Relaxed structures: YSc2N3

Films of YSc2N3 with (010) faces were cut to different thicknesses. Each has the bulk's composition, and bare surfaces. Indices refer to the conventional cell of the ordered crystal (C2/m). On the cubic axes of the simpler crystal in which Sc and Y aren't told apart, (010) is of the type {110}. The in-plane lattice was held at the bulk's, and all atoms relaxed.

The (010) surface of YSc2N3 (C2/m), 4.9 Å film, relaxed in PBE:
12
Lattice="5.6928 0 0 -1.8983 5.3736 0 0 0 16.3006" pbc="T T F"
Y 1.897 2.687 6.498
N 3.923 1.253 6.642
N -0.128 4.12 6.642
Sc 0 0 6.706
Sc 2.846 0 8.15
N 0.973 1.377 8.15
Sc -0.949 2.687 8.15
N 2.822 3.996 8.15
Sc 0 0 9.595
N 3.923 1.253 9.658
N -0.128 4.12 9.658
Y 1.897 2.687 9.803

The (010) surface of YSc2N3 (C2/m), 9.9 Å film, relaxed in PBE:
24
Lattice="5.6928 0 0 -1.8983 5.3736 0 0 0 21.2381" pbc="T T F"
Y 1.897 2.687 6.481
N 3.886 1.278 6.696
N -0.092 4.096 6.696
Sc 0 0 6.758
Sc 2.846 0 8.018
N 0.961 1.348 8.015
Sc -0.949 2.687 8.046
N 2.833 4.025 8.015
N 3.875 1.353 9.844
Y 1.897 2.687 9.802
N -0.081 4.02 9.844
Sc 0 0 9.918
Sc -0.949 2.687 11.32
Y 2.846 0 11.436
N 0.868 1.333 11.394
N 2.926 4.04 11.394
Sc 0 0 13.192
N 3.782 1.338 13.223
Sc 1.897 2.687 13.22
N 0.012 4.035 13.223
N 0.857 1.409 14.542
Sc -0.949 2.687 14.48
N 2.937 3.965 14.542
Y 2.846 0 14.757

The (010) surface of YSc2N3 (C2/m), 14.8 Å film, relaxed in PBE:
36
Lattice="5.6928 0 0 -1.8983 5.3736 0 0 0 26.1756" pbc="T T F"
Y 1.897 2.687 6.483
N 3.892 1.274 6.688
N -0.098 4.1 6.688
Sc 0 0 6.757
Sc 2.846 0 8.029
N 0.959 1.348 8.039
N 2.835 4.026 8.039
Sc -0.949 2.687 8.071
N 3.881 1.341 9.807
Y 1.897 2.687 9.787
N -0.086 4.033 9.807
Sc 0 0 9.885
Y 2.846 0 11.427
Sc -0.949 2.687 11.446
N 0.884 1.334 11.466
N 2.911 4.039 11.466
Sc 0 0 13.088
N 3.807 1.42 13.088
Sc 1.897 2.687 13.088
N -0.013 3.954 13.088
Y 2.846 0 14.749
N 0.884 1.334 14.709
Sc -0.949 2.687 14.73
N 2.911 4.039 14.709
Sc 0 0 16.29
N 3.881 1.341 16.368
Y 1.897 2.687 16.389
N -0.086 4.033 16.368
Sc 2.846 0 18.146
N 0.959 1.348 18.136
Sc -0.949 2.687 18.105
N 2.835 4.026 18.136
Sc 0 0 19.418
N 3.892 1.274 19.487
N -0.098 4.1 19.487
Y 1.897 2.687 19.692
